Relaxed structures: GaAl3O6

A uniaxial stress strained GaAl3O6 along [0001]. Positive strain is tensile. The atoms and the rest of the lattice relaxed, so that the only stress is the imposed one.

GaAl3O6 (R3), +1% uniaxial strain along [0001], relaxed in PBEsol (Quantum ESPRESSO):
{"group": "R3", "cell": {"a": 4.826, "c": 13.26}, "sites": [["Al", "3a", 0, 0, 0.147], ["Al", "3a", 0, 0, 0.3517], ["Al", "3a", 0, 0, 0.6513], ["Ga", "3a", 0, 0, 0.8577], ["O", "9b", 0.004, 0.6911, 0.7473], ["O", "9b", 0.0149, 0.3073, 0.2501]]}

GaAl3O6 (R3), +2% uniaxial strain along [0001], relaxed in PBEsol (Quantum ESPRESSO):
{"group": "R3", "cell": {"a": 4.816, "c": 13.391}, "sites": [["Al", "3a", 0, 0, 0.1473], ["Al", "3a", 0, 0, 0.3513], ["Al", "3a", 0, 0, 0.6516], ["Ga", "3a", 0, 0, 0.8572], ["O", "9b", 0.0039, 0.6908, 0.7473], ["O", "9b", 0.0148, 0.3075, 0.2502]]}

GaAl3O6 (R3), +3% uniaxial strain along [0001], other dimensions held, relaxed in PBEsol (Quantum ESPRESSO):
{"group": "R3", "cell": {"a": 4.837, "c": 13.523}, "sites": [["Al", "3a", 0, 0, 0.3483], ["Al", "3a", 0, 0, 0.6489], ["Al", "3a", 0, 0, 0.8528], ["Ga", "3a", 0, 0, 0.1429], ["O", "9b", 0.0241, 0.6704, 0.9194], ["O", "9b", 0.0405, 0.3593, 0.4163]]}
